Crystal record: CoRh2Te2Se2 (Imma)

CoRh2Te2Se2 was built from CoRh2S4 (Fd-3m) by replacing 50% of the S by Se in an ordered pattern, then replacing S by Te.

Method
The geometry is from r2SCAN (our DFT code, 500 eV cutoff) under symmetry constraints. Single-point runs followed with the hybrid HSE06 (our DFT code). Values from PBEsol (our DFT code) and the machine-learned potential PET-OMAD-S follow a separate relaxation.

Computing times, on virtual CPUs of a shared Intel Xeon server
Method | k-points | One run
r2SCAN (our DFT code) | 6×6×6 | 3.9 min on 6 CPUs
r2SCAN (VASP) | 6×6×6 | not given
PBEsol (our DFT code) | 6×6×6 | 2.9 min on 6 CPUs
r2SCAN+rVV10 (our DFT code) | 6×6×6 | 5.4 min on 2 CPUs
HSE06 (our DFT code) | 6×6×6 | 13 min on 16 CPUs
PET-OMAD-S | n/a | under 1 s on 1 CPU
One run is the wall time to compute the 14-atom cell from scratch, at fixed geometry with those k-points, plus any analysis of its bands, orbitals and charges, which differs between methods.

The properties listed below are for a state with no moment on Co. HSE06 tends to make a metal's bands too wide and its moments too large, so a GGA is often nearer to measurement. The density of states is a broadened average over interpolated bands, and can be 20% or more from the value at the Fermi level itself. A review of the runs doubts the density of states, as the average over energy may be far from the value at the Fermi level itself, and can even change the other way.

Structure
The crystal is orthorhombic (Imma). Its primitive cell in extended XYZ format, in Å:
14
Lattice="-0.033 5.2343 5.2293 5.1963 0 5.1963 5.2293 5.2343 -0.033" pbc="T T T"
Se 9.177 9.26 9.177
Se 3.813 3.826 3.813
Se 6.579 3.826 6.579
Se 6.411 9.26 6.411
Te 3.892 6.517 6.501
Te 9.099 6.569 6.49
Te 6.49 6.569 9.099
Te 6.501 6.517 3.892
Co 7.794 8.095 7.794
Co 5.196 4.991 5.196
Rh 1.299 1.309 1.299
Rh 1.283 3.926 3.914
Rh 3.914 3.926 1.283
Rh 3.897 1.309 3.897

Properties
Formation energy (eV/atom): r2SCAN gives −0.324, PBEsol gives −0.316
Volume per atom (Å³): r2SCAN gives 20.45, PBEsol gives 19.87, PET-OMAD-S gives 20.06
Bulk modulus (GPa): PET-OMAD-S gives 116
Density of states within 0.4 eV of E_F (states/eV per atom): r2SCAN gives 0.61, HSE06 gives 0.46, PBEsol gives 0.58

It has no band gap in r2SCAN. It has none in HSE06 either.

Stability
At 0 K, PET-OMAD-S finds no imaginary vibration at the zone centre.